Relaxed structures: Hf3CoNiSi3

Biaxial strain was applied to Hf3CoNiSi3 in the (001) plane. Positive strain is tensile. Indices refer to the conventional cell of the ordered crystal (Amm2). The atoms and the rest of the lattice relaxed, so that the only stress is the imposed one.

Hf3CoNiSi3 (Amm2), -1.6% biaxial strain in the (001) plane, relaxed in PBE (VASP):
{"group": "Amm2", "cell": {"a": 12.635, "b": 3.768, "c": 10.08}, "sites": [["Co", "4c", 0.1681, 0, 0.2783], ["Hf", "2a", 0, 0, 0.8647], ["Hf", "2b", 0.5, 0, 0.1349], ["Hf", "4c", 0.1311, 0, 0.5723], ["Hf", "4c", 0.3677, 0, 0.4288], ["Ni", "4c", 0.3331, 0, 0.7212], ["Si", "2a", 0, 0, 0.1676], ["Si", "2b", 0.5, 0, 0.8357], ["Si", "4c", 0.2078, 0, 0.8909], ["Si", "4c", 0.2901, 0, 0.1071]]}

Hf3CoNiSi3 (Amm2), -0.8% biaxial strain in the (001) plane, relaxed in PBE (VASP):
{"group": "Amm2", "cell": {"a": 12.738, "b": 3.799, "c": 10.004}, "sites": [["Co", "4c", 0.1672, 0, 0.2788], ["Hf", "2a", 0, 0, 0.8649], ["Hf", "2b", 0.5, 0, 0.1348], ["Hf", "4c", 0.1316, 0, 0.5733], ["Hf", "4c", 0.3674, 0, 0.4278], ["Ni", "4c", 0.3337, 0, 0.7206], ["Si", "2a", 0, 0, 0.1662], ["Si", "2b", 0.5, 0, 0.837], ["Si", "4c", 0.2075, 0, 0.8902], ["Si", "4c", 0.2904, 0, 0.1078]]}

Hf3CoNiSi3 (Amm2), +0.8% biaxial strain in the (001) plane, relaxed in PBE (VASP):
{"group": "Amm2", "cell": {"a": 12.943, "b": 3.86, "c": 9.845}, "sites": [["Co", "4c", 0.1638, 0, 0.2804], ["Hf", "2a", 0, 0, 0.8646], ["Hf", "2b", 0.5, 0, 0.135], ["Hf", "4c", 0.1329, 0, 0.5755], ["Hf", "4c", 0.3667, 0, 0.4258], ["Ni", "4c", 0.3365, 0, 0.7188], ["Si", "2a", 0, 0, 0.1628], ["Si", "2b", 0.5, 0, 0.8401], ["Si", "4c", 0.2076, 0, 0.8883], ["Si", "4c", 0.2907, 0, 0.11]]}

Hf3CoNiSi3 (Amm2), +1.6% biaxial strain in the (001) plane, relaxed in PBE (VASP):
{"group": "Amm2", "cell": {"a": 13.046, "b": 3.891, "c": 9.746}, "sites": [["Co", "4c", 0.1593, 0, 0.2823], ["Hf", "2a", 0, 0, 0.8637], ["Hf", "2b", 0.5, 0, 0.1354], ["Hf", "4c", 0.1344, 0, 0.5768], ["Hf", "4c", 0.3664, 0, 0.4245], ["Ni", "4c", 0.3399, 0, 0.7171], ["Si", "2a", 0, 0, 0.1596], ["Si", "2b", 0.5, 0, 0.8427], ["Si", "4c", 0.2082, 0, 0.8861], ["Si", "4c", 0.2903, 0, 0.1126]]}

Hf3CoNiSi3 (Amm2), +1.6% biaxial strain in the (001) plane, other dimensions held, relaxed in PBE (VASP):
{"group": "Amm2", "cell": {"a": 13.046, "b": 3.891, "c": 9.928}, "sites": [["Co", "4c", 0.1641, 0, 0.2803], ["Hf", "2a", 0, 0, 0.8646], ["Hf", "2b", 0.5, 0, 0.1349], ["Hf", "4c", 0.1329, 0, 0.5759], ["Hf", "4c", 0.3666, 0, 0.4255], ["Ni", "4c", 0.3361, 0, 0.7188], ["Si", "2a", 0, 0, 0.1632], ["Si", "2b", 0.5, 0, 0.8397], ["Si", "4c", 0.2073, 0, 0.8882], ["Si", "4c", 0.2908, 0, 0.11]]}
